Relaxed structures: CoPt4Zn

In CoPt4Zn, every Pt atom was replaced by Pd or Ir. Each began in the structure of CoPt4Zn, and the atoms and the lattice relaxed within its symmetry.

CoPt4Zn (P4/mmm), spin-polarized, relaxed in rVV10 (our DFT code) (doubtful):
{"group": "P4/mmm", "cell": {"a": 2.803, "c": 11.438}, "sites": [["Co", "1a", 0, 0, 0], ["Pt", "2g", 0, 0, 0.3392], ["Pt", "2h", 0.5, 0.5, 0.1544], ["Zn", "1d", 0.5, 0.5, 0.5]]}

CoPd4Zn (P4/mmm), spin-polarized, relaxed in rVV10 (our DFT code):
{"group": "P4/mmm", "cell": {"a": 2.837, "c": 10.943}, "sites": [["Co", "1a", 0, 0, 0], ["Pd", "2g", 0, 0, 0.3419], ["Pd", "2h", 0.5, 0.5, 0.1555], ["Zn", "1d", 0.5, 0.5, 0.5]]}

CoIr4Zn (P4/mmm), held on the lattice of CoPt4Zn, spin-polarized, relaxed in PBEsol (VASP) (doubtful):
{"group": "P4/mmm", "cell": {"a": 2.736, "c": 11.205}, "sites": [["Co", "1a", 0, 0, 0], ["Ir", "2g", 0, 0, 0.3246], ["Ir", "2h", 0.5, 0.5, 0.1587], ["Zn", "1d", 0.5, 0.5, 0.5]]}
